Relaxed structures: PbSnSSe

Shear strain was applied to PbSnSSe between [010] and [100]. The strain is the decrease of the right angle between them, in hundredths of a radian. Indices refer to the conventional cell of the ordered crystal (Pmm2). Only the atoms relaxed in the strained cells.

PbSnSSe (Pmm2), +1.5% shear strain between [010] and [100], relaxed in PBEsol (VASP):
{"group": "P2", "cell": {"a": 4.181, "b": 4.284, "c": 5.927, "beta": 90.86}, "sites": [["Pb", "1d", 0.5, 0.7428, 0.5], ["S", "1c", 0.5, 0.7937, 0], ["Se", "1b", 0, 0.2513, 0.5], ["Sn", "1a", 0, 0.2122, 0]]}

PbSnSSe (Pmm2), +1.5% shear strain between [010] and [100], relaxed in PBE (GPAW):
{"group": "P2", "cell": {"a": 4.244, "b": 4.403, "c": 6.027, "beta": 90.86}, "sites": [["Pb", "1d", 0.5, 0.7402, 0.5], ["S", "1c", 0.5, 0.8044, 0], ["Se", "1b", 0, 0.252, 0.5], ["Sn", "1a", 0, 0.2033, 0]]}

PbSnSSe (Pmm2), +1.5% shear strain between [010] and [100], relaxed in r2SCAN (VASP):
{"group": "P2", "cell": {"a": 4.205, "b": 4.408, "c": 5.998, "beta": 90.86}, "sites": [["Pb", "1d", 0.5, 0.7373, 0.5], ["S", "1c", 0.5, 0.8122, 0], ["Se", "1b", 0, 0.2468, 0.5], ["Sn", "1a", 0, 0.2037, 0]]}

PbSnSSe (Pmm2), +3% shear strain between [010] and [100], relaxed in PBEsol (VASP):
{"group": "P2", "cell": {"a": 4.181, "b": 4.284, "c": 5.927, "beta": 91.72}, "sites": [["Pb", "1d", 0.5, 0.7427, 0.5], ["S", "1c", 0.5, 0.7939, 0], ["Se", "1b", 0, 0.2512, 0.5], ["Sn", "1a", 0, 0.2122, 0]]}

PbSnSSe (Pmm2), +3% shear strain between [010] and [100], relaxed in PBE (GPAW):
{"group": "P2", "cell": {"a": 4.244, "b": 4.403, "c": 6.028, "beta": 91.72}, "sites": [["Pb", "1d", 0.5, 0.7401, 0.5], ["S", "1c", 0.5, 0.8046, 0], ["Se", "1b", 0, 0.252, 0.5], ["Sn", "1a", 0, 0.2033, 0]]}

PbSnSSe (Pmm2), +3% shear strain between [010] and [100], relaxed in r2SCAN (VASP):
{"group": "P2", "cell": {"a": 4.206, "b": 4.408, "c": 5.998, "beta": 91.72}, "sites": [["Pb", "1d", 0.5, 0.7373, 0.5], ["S", "1c", 0.5, 0.8122, 0], ["Se", "1b", 0, 0.2469, 0.5], ["Sn", "1a", 0, 0.2036, 0]]}

PbSnSSe (Pmm2), +4.5% shear strain between [010] and [100], relaxed in PBEsol (VASP):
{"group": "P2", "cell": {"a": 4.182, "b": 4.284, "c": 5.928, "beta": 92.58}, "sites": [["Pb", "1d", 0.5, 0.7425, 0.5], ["S", "1c", 0.5, 0.7941, 0], ["Se", "1b", 0, 0.2512, 0.5], ["Sn", "1a", 0, 0.2122, 0]]}

PbSnSSe (Pmm2), +4.5% shear strain between [010] and [100], relaxed in PBE (GPAW):
{"group": "P2", "cell": {"a": 4.245, "b": 4.403, "c": 6.029, "beta": 92.58}, "sites": [["Pb", "1d", 0.5, 0.74, 0.5], ["S", "1c", 0.5, 0.8047, 0], ["Se", "1b", 0, 0.2521, 0.5], ["Sn", "1a", 0, 0.2032, 0]]}

PbSnSSe (Pmm2), +4.5% shear strain between [010] and [100], relaxed in r2SCAN (VASP):
{"group": "P2", "cell": {"a": 4.206, "b": 4.408, "c": 5.999, "beta": 92.58}, "sites": [["Pb", "1d", 0.5, 0.7371, 0.5], ["S", "1c", 0.5, 0.8123, 0], ["Se", "1b", 0, 0.247, 0.5], ["Sn", "1a", 0, 0.2036, 0]]}
